Relaxed structures: Li8ZrO6

Shear strain was applied to Li8ZrO6 between [11-20] and [1-100]. The strain is the decrease of the right angle between them, in hundredths of a radian. Indices refer to the conventional cell of the ordered crystal (R-3). Only the atoms relaxed in the strained cells.

Li8ZrO6 (R-3), +1.8% shear strain between [11-20] and [1-100], relaxed in PBEsol (Quantum ESPRESSO):
{"group": "P-1", "cell": {"a": 5.411, "b": 5.453, "c": 6.013, "alpha": 63.34, "beta": 63.41, "gamma": 60.78}, "sites": [["Li", "2i", 0.1047, 0.4941, 0.6346], ["Li", "2i", 0.2334, 0.896, 0.3655], ["Li", "2i", 0.3412, 0.346, 0.968], ["Li", "2i", 0.4953, 0.7655, 0.6367], ["O", "2i", 0.0884, 0.7652, 0.7567], ["O", "2i", 0.2369, 0.6133, 0.2426], ["O", "2i", 0.3868, 0.0949, 0.7534], ["Zr", "1a", 0, 0, 0]]}

Li8ZrO6 (R-3), +3.6% shear strain between [11-20] and [1-100], relaxed in PBEsol (Quantum ESPRESSO):
{"group": "P-1", "cell": {"a": 5.368, "b": 5.454, "c": 6.0, "alpha": 63.57, "beta": 63.73, "gamma": 61.56}, "sites": [["Li", "2i", 0.1058, 0.4935, 0.6339], ["Li", "2i", 0.2331, 0.8957, 0.3663], ["Li", "2i", 0.3382, 0.3483, 0.9683], ["Li", "2i", 0.4957, 0.765, 0.6381], ["O", "2i", 0.0847, 0.766, 0.7576], ["O", "2i", 0.2382, 0.6142, 0.241], ["O", "2i", 0.3857, 0.0979, 0.7508], ["Zr", "1a", 0, 0, 0]]}

Li8ZrO6 (R-3), +5.4% shear strain between [11-20] and [1-100], relaxed in PBEsol (Quantum ESPRESSO):
{"group": "P-1", "cell": {"a": 5.326, "b": 5.455, "c": 5.987, "alpha": 63.81, "beta": 64.06, "gamma": 62.34}, "sites": [["Li", "2i", 0.107, 0.4928, 0.6332], ["Li", "2i", 0.2327, 0.8953, 0.3671], ["Li", "2i", 0.3352, 0.3509, 0.9687], ["Li", "2i", 0.4961, 0.7645, 0.6395], ["O", "2i", 0.081, 0.7667, 0.7584], ["O", "2i", 0.2396, 0.6151, 0.2393], ["O", "2i", 0.3847, 0.1008, 0.7482], ["Zr", "1a", 0, 0, 0]]}
